Relaxed structures: CoNi7B4

A uniaxial stress strained CoNi7B4 along [001]. Positive strain is tensile. Indices refer to the conventional cell of the ordered crystal (Amm2). On the tetragonal axes of the simpler crystal in which Co and Ni aren't told apart, [001] is of the type <110>. The atoms and the rest of the lattice relaxed, so that the only stress is the imposed one.

CoNi7B4 (Amm2), -1% uniaxial strain along [001], spin-polarized, relaxed in PBEsol (VASP):
{"group": "Amm2", "cell": {"a": 6.972, "b": 4.212, "c": 6.893}, "sites": [["B", "8f", 0.2515, 0.2422, 0.0008], ["Co", "2b", 0.5, 0, 0.0803], ["Ni", "2a", 0, 0, 0.5795], ["Ni", "2a", 0, 0, 0.918], ["Ni", "2b", 0.5, 0, 0.4181], ["Ni", "4c", 0.1684, 0, 0.2533], ["Ni", "4c", 0.3312, 0, 0.7471]]}

CoNi7B4 (Amm2), +1% uniaxial strain along [001], spin-polarized, relaxed in PBEsol (VASP):
{"group": "Amm2", "cell": {"a": 6.932, "b": 4.186, "c": 7.032}, "sites": [["B", "8f", 0.2516, 0.2425, 0.0009], ["Co", "2b", 0.5, 0, 0.0814], ["Ni", "2a", 0, 0, 0.5805], ["Ni", "2a", 0, 0, 0.9165], ["Ni", "2b", 0.5, 0, 0.4171], ["Ni", "4c", 0.1687, 0, 0.2534], ["Ni", "4c", 0.3311, 0, 0.747]]}

CoNi7B4 (Amm2), +2% uniaxial strain along [001], spin-polarized, relaxed in PBEsol (VASP):
{"group": "Amm2", "cell": {"a": 6.912, "b": 4.174, "c": 7.102}, "sites": [["B", "8f", 0.2516, 0.2427, 0.001], ["Co", "2b", 0.5, 0, 0.0819], ["Ni", "2a", 0, 0, 0.5809], ["Ni", "2a", 0, 0, 0.9159], ["Ni", "2b", 0.5, 0, 0.4166], ["Ni", "4c", 0.1688, 0, 0.2535], ["Ni", "4c", 0.3311, 0, 0.7469]]}

CoNi7B4 (Amm2), +2% uniaxial strain along [001], other dimensions held, spin-polarized, relaxed in PBEsol (VASP):
{"group": "Amm2", "cell": {"a": 6.952, "b": 4.199, "c": 7.102}, "sites": [["B", "8f", 0.2516, 0.2422, 0.001], ["Co", "2b", 0.5, 0, 0.0813], ["Ni", "2a", 0, 0, 0.5804], ["Ni", "2a", 0, 0, 0.9164], ["Ni", "2b", 0.5, 0, 0.4172], ["Ni", "4c", 0.1691, 0, 0.2536], ["Ni", "4c", 0.3308, 0, 0.7468]]}
